Trigonal V2PdAuS4 from first principles

The starting structure is a calculated one from the Open Quantum Materials Database.

How was it computed?
Our DFT code relaxed the cell in r2SCAN, with our DFT code's soft PAW datasets, plane waves to 500 eV, Gaussian smearing of 0.1 eV. That geometry also served for the hybrid HSE06 (our DFT code). A copy was also relaxed with PBEsol (our DFT code) and the machine-learned potential PET-MAD-S 1.6.

Computing times, on virtual CPUs of a shared AMD EPYC server
Method | k-points | One run
r2SCAN (our DFT code) | 15×15×3 | 52 s on 1 CPU
PBEsol (our DFT code) | 15×15×3 | 37 s on 1 CPU
TM (VASP) | 15×15×3 | not given
r2SCAN+SOC (our DFT code) | 15×15×3 | 93 s on 4 CPUs
HSE06 (our DFT code) | 12×12×3 | 34 s on 8 CPUs
PET-MAD-S 1.6 | n/a | under 1 s on 1 CPU
PBEsol+DMFT (w2dynamics) | 12×12×2 | not given
One run is the wall time to compute the 8-atom cell from scratch, at fixed geometry with those k-points, plus any analysis of its bands, orbitals and charges, which differs between methods. DMFT's k-points and times are for primitive cells, which can have fewer atoms, and one run covers its bands and all the iterations of its loop.

The formation energy's elemental references include the S8 molecule. HSE06 tends to make a metal's bands too wide and its moments too large, so a GGA is often nearer to measurement. The density of states is a broadened average over interpolated bands, and can be 20% or more from the value at the Fermi level itself.

Where are the atoms?
{"space_group": "P-3m1 (No. 164)", "abc_angstrom": [3.174, 3.174, 15.018], "angles": [90, 90, 120], "sites": [["S", "2c", 0, 0, 0.1522], ["S", "2c", 0, 0, 0.3443], ["V", "2d", 0.3333, 0.6667, 0.2486], ["Pd", "1a", 0, 0, 0], ["Au", "1b", 0, 0, 0.5]]}

What does the calculation predict?
Property | r2SCAN | HSE06 | PBEsol | PET-MAD-S 1.6
Formation energy (eV/atom) | −0.847 | n/a | −0.820 | −0.855
Volume per atom (Å³) | 16.38 | n/a | 15.66 | 16.44
Bulk modulus (GPa) | n/a | n/a | 128 | 115
Density of states at E_F (states/eV per atom) | 0.41 | 0.22 | 0.38 | n/a
Shear modulus (GPa) | n/a | n/a | 59 | 50
Debye temperature from elasticity (K) | n/a | n/a | 384 | 357

It has no band gap in r2SCAN, and the states at the Fermi level are mainly V d and Pd d. It has none in HSE06 either. Dynamical mean-field theory (PBEsol+DMFT in w2dynamics; U = 5.1 eV and J = 0.7 eV on Pd d; U = 4.9 eV and J = 0.64 eV on V d; a static U of 3 eV on S p) describes the paramagnet at 600 K. Such results depend on U and J, and some true Mott insulators stay metals. The paramagnet is a Fermi liquid. It has a mass enhancement of 1.3 and no large unscreened d moment.

What is known of its stability?
At 0 K, r2SCAN finds no imaginary vibration in a supercell of 400 atoms.